Trigonal CoOs5 from first principles

This crystal was built from Os (P63/mmc) by replacing 16.7% of the Os by Co in an ordered pattern.

How was it computed?
We optimised the atoms and lattice with plane-wave PBEsol in VASP, keeping the symmetry. For comparison we relaxed it with the machine-learned potential PET-OMat-S.

Computing times, on virtual CPUs of a shared server
Method | k-points | One run
PBEsol (VASP) | 9×9×9 | 3.9 min on 1 CPU
PET-OMat-S | n/a | under 1 s on 1 CPU
One run is the wall time to compute the 6-atom cell from scratch, at fixed geometry with those k-points, plus any analysis of its bands, orbitals and charges, which differs between methods.

The properties listed below are for a state with no moment on Co. The plasma energy is the unscreened one, from the bands' slopes on the Fermi surface, which was sampled on a fine grid of its own, and not on the k-mesh. It is not the plasmon's energy, which is shifted by transitions between bands. Among metals that have been measured, Drude fits to optical data mostly come within 10% of such values for simple and noble metals. They are up to about 40% lower for transition metals and their compounds, and lower still for strongly correlated ones. The mean over directions is a root mean square. Spin-orbit coupling can matter with Os: in tests on metals with 5d elements, it lowered the plasma energy by 5% typically and 17% at most. The product ρλ of resistivity and mean free path follows from the Fermi surface alone, which was sampled on a fine grid of its own, and not on the k-mesh. It assumes one mean free path λ for all electrons, and gives neither ρ nor λ by itself. The smaller it is, the less resistivity a thin film's or wire's surfaces add. As a guide to real films it is rough: among metals that have been measured, fits to resistivity against thickness match it for some, and are larger for most, at times tenfold. The mean over directions is a harmonic one, and can be far from the value in any one direction: here the values in the basal plane and along c differ by a factor of up to 1.8. Spin-orbit coupling can matter with Os: in tests on W and Pt, it raised ρλ by 10 to 25%.

Where are the atoms?
The crystal is trigonal (R32). Its primitive cell in extended XYZ format, in Å:
6
Lattice="-4.031 2.3273 0 -4.031 -2.3273 0 2.6873 0 4.2662" pbc="T T T"
Co -4.031 -0.776 1.067
Os -2.687 1.552 1.071
Os -1.344 -0.776 1.062
Os -2.687 -1.535 3.2
Os -1.33 0.768 3.2
Os -4.045 0.768 3.2

What is known of its stability?
At 0 K, PET-OMat-S finds no imaginary vibration in a supercell of 48 atoms. In PBEsol it is unstable against its elements.

What does the calculation predict?
Method | Formation energy (eV/atom) | Volume per atom (Å³) | Drude plasma energy (mean over directions), in eV | Resistivity times mean free path, ρλ (mean over directions), in 10⁻¹⁶ Ω m²
PBEsol | 0.050 | 13.34 | 5.87 | 7.14
PET-OMat-S | 0.048 | 13.79 | n/a | n/a

It has no band gap in PBEsol, and the states at the Fermi level are mainly Os d and Co d.